Computed properties of Be3MgCd2Se6 (C2)

Be3MgCd2Se6 was modelled from BeZnSe2 (P-4m2) by replacing Zn by Mg, then replacing 66.7% of the Mg by Cd in an ordered pattern.

Method
Our DFT code relaxed the cell in r2SCAN, with our DFT code's soft PAW datasets, plane waves to 500 eV, Gaussian smearing of 0.02 eV. That geometry also served for the hybrid HSE06 (VASP). A copy was also relaxed with PBEsol (our DFT code).

Computing times, on virtual CPUs of a shared AMD EPYC server
Method | k-points | One run
r2SCAN (our DFT code) | 5×5×3 | 1.9 min on 1 CPU
PBEsol (our DFT code) | 5×5×3 | 68 s on 1 CPU
TM (VASP) | 5×5×3 | not given
HSE06 (VASP) | 3×3×2 | not given
One run is the wall time to compute the 12-atom cell from scratch, at fixed geometry with those k-points, plus any analysis of its bands, orbitals and charges, which differs between methods.

Properties
Band gap (eV): r2SCAN gives 2.47, HSE06 gives 2.92, PBEsol gives 1.86
Formation energy (eV/atom): r2SCAN gives −0.892, PBEsol gives −0.725
Volume per atom (Å³): r2SCAN gives 22.13, PBEsol gives 21.67
Mean static permittivity: r2SCAN gives 8.9, PBEsol gives 9.4
Bulk modulus (GPa): PBEsol gives 63
Harmonic-mean electron mass (m_e): r2SCAN gives 0.197, PBEsol gives 0.168

In r2SCAN the gap is direct in this ordered cell; the valence edge is mainly Se p; the conduction edge is mainly Cd s, Se s and Be s.

Stability
At 0 K, r2SCAN finds no imaginary vibration at the zone centre.

Structure
data_Be3MgCd2Se6
_symmetry_space_group_name_H-M 'C2'
_symmetry_Int_Tables_number 5
_cell_length_a 12.895
_cell_length_b 5.509
_cell_length_c 8.024
_cell_angle_alpha 90
_cell_angle_beta 111.32
_cell_angle_gamma 90
loop_
_atom_site_label
_atom_site_fract_x
_atom_site_fract_y
_atom_site_fract_z
Be1 0.3335 0.6667 0.1652
Be2 0 0.6667 0.5
Cd1 0.166 0.1662 0.3314
Mg1 0 0.6676 0
Se1 0.4837 0.41 0.2598
Se2 0.1784 0.4247 0.0653
Se3 0.1508 0.4152 0.5992